Al6P5As (R3)

Al6P5As was modelled from Ga6P5As (R3; itself made from GaP by substitution) by replacing Ga by Al.

PBE: plane-wave DFT (VASP), gave the structure
HSE06@PBE: hybrid DFT (GPAW), at the PBE geometry
SevenNet-0: machine-learned potential, relaxed for itself

Computing times, on virtual CPUs of a shared server
Method | k-points | One run
PBE (VASP) | 5×5×5 | not given
HSE06@PBE (GPAW) | 3×3×3 | 2.1 min on 2 CPUs
SevenNet-0 | n/a | under 1 s on 1 CPU
One run is the wall time to compute the 12-atom cell from scratch, at fixed geometry with those k-points, plus any analysis of its bands, orbitals and charges, which differs between methods.

The formation energy's elemental references include orthorhombic P.

data_Al6P5As
_symmetry_space_group_name_H-M 'R3'
_symmetry_Int_Tables_number 146
_cell_length_a 6.775
_cell_length_b 6.775
_cell_length_c 19.268
_cell_angle_alpha 90
_cell_angle_beta 90
_cell_angle_gamma 120
loop_
_atom_site_label
_atom_site_fract_x
_atom_site_fract_y
_atom_site_fract_z
P1 0.0022 0.3354 0.0418
P2 0 0 0.2078
P3 0 0 0.5431
Al1 0.0094 0.335 0.1659
Al2 0 0 0.0029
Al3 0 0 0.3323
Al4 0 0 0.668
As1 0 0 0.875

Property | Method and value
Band gap (eV) | PBE gives 1.90, HSE06@PBE gives 2.61
Formation energy (eV/atom) | PBE gives −0.600, SevenNet-0 gives −0.621
Volume per atom (Å³) | PBE gives 21.28, SevenNet-0 gives 21.26
Bulk modulus (GPa) | SevenNet-0 gives 86
Harmonic-mean electron mass (m_e) | PBE gives 0.326
Harmonic-mean hole mass (m_e) | PBE gives 0.41

In PBE the gap is indirect; the valence edge is mainly P p and As p; the conduction edge is mainly Al s and Al p.

At 0 K, SevenNet-0 finds no imaginary vibration at the zone centre.